Relaxed structures: InScN2

The Sc and In atoms of InScN2 were arranged in different patterns on the sites that they share. All patterns used one cell of 16 atoms with 8 of these sites, and the atoms and the lattice relaxed.

InScN2 (P-3m1), P-3m1 order with 50% unlike pairs, relaxed in r2SCAN (VASP):
{"group": "P-3m1", "cell": {"a": 3.744, "c": 9.32}, "sites": [["In", "2d", "1/3", "2/3", 0.3702], ["N", "2d", "1/3", "2/3", 0.1148], ["N", "2d", "1/3", "2/3", 0.6292], ["Sc", "2d", "1/3", "2/3", 0.8786]]}

InScN2 (P-3m1), P-3m1 order with 50% unlike pairs, relaxed in N12 (VASP):
{"group": "P-3m1", "cell": {"a": 3.705, "c": 9.26}, "sites": [["In", "2d", "1/3", "2/3", 0.3695], ["N", "2d", "1/3", "2/3", 0.1131], ["N", "2d", "1/3", "2/3", 0.6303], ["Sc", "2d", "1/3", "2/3", 0.8798]]}

InScN2 (P-6m2), relaxed in r2SCAN (VASP):
{"group": "P-6m2", "cell": {"a": 3.742, "c": 4.667}, "sites": [["In", "1d", "1/3", "2/3", 0.5], ["N", "1b", 0, 0, 0.5], ["N", "1c", "1/3", "2/3", 0], ["Sc", "1a", 0, 0, 0]]}

InScN2 (P-6m2), relaxed in N12 (VASP):
{"group": "P-6m2", "cell": {"a": 3.702, "c": 4.638}, "sites": [["In", "1d", "1/3", "2/3", 0.5], ["N", "1b", 0, 0, 0.5], ["N", "1c", "1/3", "2/3", 0], ["Sc", "1a", 0, 0, 0]]}

InScN2 (P3m1), relaxed in HSE06 (VASP):
{"group": "P3m1", "cell": {"a": 3.731, "c": 18.605}, "sites": [["In", "1b", "1/3", "2/3", 0.3223], ["In", "1c", "2/3", "1/3", 0.1927], ["In", "1c", "2/3", "1/3", 0.6916], ["In", "1c", "2/3", "1/3", 0.9421], ["N", "1b", "1/3", "2/3", 0.1918], ["N", "1b", "1/3", "2/3", 0.4497], ["N", "1b", "1/3", "2/3", 0.6924], ["N", "1b", "1/3", "2/3", 0.9419], ["N", "1c", "2/3", "1/3", 0.0671], ["N", "1c", "2/3", "1/3", 0.322], ["N", "1c", "2/3", "1/3", 0.5645], ["N", "1c", "2/3", "1/3", 0.8169], ["Sc", "1b", "1/3", "2/3", 0.0669], ["Sc", "1b", "1/3", "2/3", 0.568], ["Sc", "1b", "1/3", "2/3", 0.8172], ["Sc", "1c", "2/3", "1/3", 0.4466]]}

InScN2 (P3m1), relaxed in PBEsol (VASP):
{"group": "P3m1", "cell": {"a": 3.723, "c": 18.575}, "sites": [["In", "1b", "1/3", "2/3", 0.3226], ["In", "1c", "2/3", "1/3", 0.1926], ["In", "1c", "2/3", "1/3", 0.6913], ["In", "1c", "2/3", "1/3", 0.942], ["N", "1b", "1/3", "2/3", 0.1918], ["N", "1b", "1/3", "2/3", 0.4505], ["N", "1b", "1/3", "2/3", 0.6924], ["N", "1b", "1/3", "2/3", 0.9419], ["N", "1c", "2/3", "1/3", 0.067], ["N", "1c", "2/3", "1/3", 0.3223], ["N", "1c", "2/3", "1/3", 0.5639], ["N", "1c", "2/3", "1/3", 0.8167], ["Sc", "1b", "1/3", "2/3", 0.0668], ["Sc", "1b", "1/3", "2/3", 0.5678], ["Sc", "1b", "1/3", "2/3", 0.8171], ["Sc", "1c", "2/3", "1/3", 0.4469]]}

InScN2 (P3m1), relaxed in r2SCAN (VASP):
{"group": "P3m1", "cell": {"a": 3.743, "c": 18.659}, "sites": [["In", "1b", "1/3", "2/3", 0.3222], ["In", "1c", "2/3", "1/3", 0.1927], ["In", "1c", "2/3", "1/3", 0.6916], ["In", "1c", "2/3", "1/3", 0.9421], ["N", "1b", "1/3", "2/3", 0.1919], ["N", "1b", "1/3", "2/3", 0.4498], ["N", "1b", "1/3", "2/3", 0.6924], ["N", "1b", "1/3", "2/3", 0.942], ["N", "1c", "2/3", "1/3", 0.0671], ["N", "1c", "2/3", "1/3", 0.3219], ["N", "1c", "2/3", "1/3", 0.5644], ["N", "1c", "2/3", "1/3", 0.8169], ["Sc", "1b", "1/3", "2/3", 0.0669], ["Sc", "1b", "1/3", "2/3", 0.568], ["Sc", "1b", "1/3", "2/3", 0.8172], ["Sc", "1c", "2/3", "1/3", 0.4465]]}

InScN2 (P3m1), relaxed in N12 (VASP):
{"group": "P3m1", "cell": {"a": 3.702, "c": 18.551}, "sites": [["In", "1b", "1/3", "2/3", 0.3228], ["In", "1c", "2/3", "1/3", 0.1924], ["In", "1c", "2/3", "1/3", 0.6915], ["In", "1c", "2/3", "1/3", 0.9418], ["N", "1b", "1/3", "2/3", 0.1911], ["N", "1b", "1/3", "2/3", 0.451], ["N", "1b", "1/3", "2/3", 0.6923], ["N", "1b", "1/3", "2/3", 0.9416], ["N", "1c", "2/3", "1/3", 0.0667], ["N", "1c", "2/3", "1/3", 0.3227], ["N", "1c", "2/3", "1/3", 0.564], ["N", "1c", "2/3", "1/3", 0.8165], ["Sc", "1b", "1/3", "2/3", 0.0666], ["Sc", "1b", "1/3", "2/3", 0.5679], ["Sc", "1b", "1/3", "2/3", 0.817], ["Sc", "1c", "2/3", "1/3", 0.4477]]}

InScN2 (P-3m1), P-3m1 order with 25% unlike pairs, relaxed in r2SCAN (VASP):
{"group": "P-3m1", "cell": {"a": 3.741, "c": 18.702}, "sites": [["In", "2d", "1/3", "2/3", 0.3045], ["In", "2d", "1/3", "2/3", 0.5654], ["N", "2d", "1/3", "2/3", 0.1775], ["N", "2d", "1/3", "2/3", 0.4346], ["N", "2d", "1/3", "2/3", 0.6953], ["N", "2d", "1/3", "2/3", 0.9396], ["Sc", "2d", "1/3", "2/3", 0.0599], ["Sc", "2d", "1/3", "2/3", 0.8195]]}

InScN2 (P-3m1), P-3m1 order with 25% unlike pairs, relaxed in N12 (VASP):
{"group": "P-3m1", "cell": {"a": 3.701, "c": 18.599}, "sites": [["In", "2d", "1/3", "2/3", 0.3028], ["In", "2d", "1/3", "2/3", 0.5661], ["N", "2d", "1/3", "2/3", 0.1755], ["N", "2d", "1/3", "2/3", 0.434], ["N", "2d", "1/3", "2/3", 0.6972], ["N", "2d", "1/3", "2/3", 0.9401], ["Sc", "2d", "1/3", "2/3", 0.0593], ["Sc", "2d", "1/3", "2/3", 0.8213]]}
